Relaxed structures: Ag2HgSiSe3Te

Biaxial strain was applied to Ag2HgSiSe3Te in the (010) plane. Positive strain is tensile. Indices refer to the conventional cell of the ordered crystal (Cm). The atoms and the rest of the lattice relaxed, so that the only stress is the imposed one.

Ag2HgSiSe3Te (Cm), -1.5% biaxial strain in the (010) plane, relaxed in HSE06 (VASP):
{"group": "Cm", "cell": {"a": 8.374, "b": 8.511, "c": 7.309, "beta": 124.09}, "sites": [["Ag", "4b", 0.4966, 0.2667, 0.0059], ["Hg", "2a", 0.009, 0.5, 0.5042], ["Se", "2a", 0.125, 0, 0.2929], ["Se", "4b", 0.1217, 0.2195, 0.7438], ["Si", "2a", 0.0269, 0, 0.5278], ["Te", "2a", 0.1662, 0.5, 0.2586]]}

Ag2HgSiSe3Te (Cm), -1.5% biaxial strain in the (010) plane, relaxed in PBEsol (VASP):
{"group": "Cm", "cell": {"a": 8.365, "b": 8.493, "c": 7.14, "beta": 124.78}, "sites": [["Ag", "4b", 0.4895, 0.2686, 0.0062], ["Hg", "2a", 0.0207, 0.5, 0.5096], ["Se", "2a", 0.1308, 0, 0.2884], ["Se", "4b", 0.1204, 0.2216, 0.7511], ["Si", "2a", 0.0292, 0, 0.5261], ["Te", "2a", 0.1631, 0.5, 0.2442]]}

Ag2HgSiSe3Te (Cm), -1.5% biaxial strain in the (010) plane, relaxed in r2SCAN (VASP):
{"group": "Cm", "cell": {"a": 8.411, "b": 8.54, "c": 7.24, "beta": 124.43}, "sites": [["Ag", "4b", 0.4893, 0.2699, 0.0067], ["Hg", "2a", 0.0196, 0.5, 0.5051], ["Se", "2a", 0.1317, 0, 0.2952], ["Se", "4b", 0.1185, 0.2191, 0.7468], ["Si", "2a", 0.0296, 0, 0.5277], ["Te", "2a", 0.1671, 0.5, 0.2479]]}

Ag2HgSiSe3Te (Cm), -0.75% biaxial strain in the (010) plane, relaxed in HSE06 (VASP):
{"group": "Cm", "cell": {"a": 8.437, "b": 8.438, "c": 7.364, "beta": 124.09}, "sites": [["Ag", "4b", 0.4956, 0.267, 0.0032], ["Hg", "2a", 0.009, 0.5, 0.5043], ["Se", "2a", 0.1256, 0, 0.2951], ["Se", "4b", 0.1222, 0.22, 0.7447], ["Si", "2a", 0.0263, 0, 0.5266], ["Te", "2a", 0.1671, 0.5, 0.261]]}

Ag2HgSiSe3Te (Cm), -0.75% biaxial strain in the (010) plane, relaxed in PBEsol (VASP):
{"group": "Cm", "cell": {"a": 8.429, "b": 8.418, "c": 7.195, "beta": 124.78}, "sites": [["Ag", "4b", 0.4892, 0.2689, 0.0031], ["Hg", "2a", 0.0189, 0.5, 0.5087], ["Se", "2a", 0.1302, 0, 0.2901], ["Se", "4b", 0.122, 0.2221, 0.7526], ["Si", "2a", 0.0282, 0, 0.5251], ["Te", "2a", 0.1638, 0.5, 0.2475]]}

Ag2HgSiSe3Te (Cm), -0.75% biaxial strain in the (010) plane, relaxed in r2SCAN (VASP):
{"group": "Cm", "cell": {"a": 8.475, "b": 8.463, "c": 7.295, "beta": 124.43}, "sites": [["Ag", "4b", 0.4884, 0.2706, 0.0037], ["Hg", "2a", 0.0191, 0.5, 0.5046], ["Se", "2a", 0.1318, 0, 0.2973], ["Se", "4b", 0.1195, 0.2197, 0.7481], ["Si", "2a", 0.0289, 0, 0.5268], ["Te", "2a", 0.1681, 0.5, 0.2506]]}

Ag2HgSiSe3Te (Cm), +0.75% biaxial strain in the (010) plane, relaxed in HSE06 (VASP):
{"group": "Cm", "cell": {"a": 8.565, "b": 8.31, "c": 7.476, "beta": 124.09}, "sites": [["Ag", "4b", 0.0062, 0.2329, 0.0014], ["Hg", "2a", 0.4906, 0, 0.4952], ["Se", "2a", 0.3737, 0.5, 0.7013], ["Se", "4b", 0.3772, 0.2792, 0.2539], ["Si", "2a", 0.4745, 0.5, 0.4755], ["Te", "2a", 0.3307, 0, 0.7345]]}

Ag2HgSiSe3Te (Cm), +0.75% biaxial strain in the (010) plane, relaxed in PBEsol (VASP):
{"group": "Cm", "cell": {"a": 8.556, "b": 8.274, "c": 7.303, "beta": 124.78}, "sites": [["Ag", "4b", 0.0117, 0.2304, 0.0025], ["Hg", "2a", 0.4834, 0, 0.4927], ["Se", "2a", 0.3704, 0.5, 0.7066], ["Se", "4b", 0.3756, 0.2771, 0.2448], ["Si", "2a", 0.4734, 0.5, 0.4766], ["Te", "2a", 0.3346, 0, 0.7468]]}

Ag2HgSiSe3Te (Cm), +0.75% biaxial strain in the (010) plane, relaxed in r2SCAN (VASP):
{"group": "Cm", "cell": {"a": 8.603, "b": 8.317, "c": 7.406, "beta": 124.43}, "sites": [["Ag", "4b", 0.0136, 0.2279, 0.0016], ["Hg", "2a", 0.4805, 0, 0.4959], ["Se", "2a", 0.3678, 0.5, 0.6984], ["Se", "4b", 0.3793, 0.2792, 0.2498], ["Si", "2a", 0.4722, 0.5, 0.475], ["Te", "2a", 0.3299, 0, 0.7449]]}

Ag2HgSiSe3Te (Cm), +1.5% biaxial strain in the (010) plane, relaxed in HSE06 (VASP):
{"group": "Cm", "cell": {"a": 8.629, "b": 8.251, "c": 7.531, "beta": 124.09}, "sites": [["Ag", "4b", 0.0073, 0.233, 0.0034], ["Hg", "2a", 0.4902, 0, 0.4952], ["Se", "2a", 0.3735, 0.5, 0.6995], ["Se", "4b", 0.377, 0.2788, 0.2534], ["Si", "2a", 0.4748, 0.5, 0.4763], ["Te", "2a", 0.3294, 0, 0.7324]]}

Ag2HgSiSe3Te (Cm), +1.5% biaxial strain in the (010) plane, relaxed in PBEsol (VASP):
{"group": "Cm", "cell": {"a": 8.62, "b": 8.206, "c": 7.358, "beta": 124.78}, "sites": [["Ag", "4b", 0.0124, 0.23, 0.0049], ["Hg", "2a", 0.4839, 0, 0.4934], ["Se", "2a", 0.3705, 0.5, 0.7048], ["Se", "4b", 0.3748, 0.2767, 0.2437], ["Si", "2a", 0.474, 0.5, 0.4773], ["Te", "2a", 0.3337, 0, 0.7444]]}

Ag2HgSiSe3Te (Cm), +1.5% biaxial strain in the (010) plane, relaxed in r2SCAN (VASP):
{"group": "Cm", "cell": {"a": 8.667, "b": 8.247, "c": 7.461, "beta": 124.43}, "sites": [["Ag", "4b", 0.0151, 0.2267, 0.0039], ["Hg", "2a", 0.4786, 0, 0.4954], ["Se", "2a", 0.3673, 0.5, 0.696], ["Se", "4b", 0.3792, 0.2787, 0.2491], ["Si", "2a", 0.4729, 0.5, 0.4761], ["Te", "2a", 0.329, 0, 0.7436]]}

Ag2HgSiSe3Te (Cm), +1.5% biaxial strain in the (010) plane, other dimensions held, relaxed in HSE06 (VASP):
{"group": "Cm", "cell": {"a": 8.629, "b": 8.373, "c": 7.531, "beta": 124.09}, "sites": [["Ag", "4b", 0.0046, 0.235, 0.0013], ["Hg", "2a", 0.4935, 0, 0.4964], ["Se", "2a", 0.3757, 0.5, 0.7017], ["Se", "4b", 0.3767, 0.2798, 0.255], ["Si", "2a", 0.4745, 0.5, 0.4749], ["Te", "2a", 0.3301, 0, 0.7315]]}

Ag2HgSiSe3Te (Cm), +1.5% biaxial strain in the (010) plane, other dimensions held, relaxed in PBEsol (VASP):
{"group": "Cm", "cell": {"a": 8.62, "b": 8.346, "c": 7.358, "beta": 124.78}, "sites": [["Ag", "4b", 0.008, 0.2335, 0.0024], ["Hg", "2a", 0.4896, 0, 0.4938], ["Se", "2a", 0.3753, 0.5, 0.7097], ["Se", "4b", 0.3733, 0.2777, 0.2454], ["Si", "2a", 0.474, 0.5, 0.4759], ["Te", "2a", 0.3349, 0, 0.742]]}

Ag2HgSiSe3Te (Cm), +1.5% biaxial strain in the (010) plane, other dimensions held, relaxed in r2SCAN (VASP):
{"group": "Cm", "cell": {"a": 8.667, "b": 8.388, "c": 7.461, "beta": 124.43}, "sites": [["Ag", "4b", 0.0097, 0.2314, 0.0017], ["Hg", "2a", 0.4873, 0, 0.4974], ["Se", "2a", 0.373, 0.5, 0.7013], ["Se", "4b", 0.377, 0.2798, 0.2505], ["Si", "2a", 0.4728, 0.5, 0.4741], ["Te", "2a", 0.33, 0, 0.7397]]}
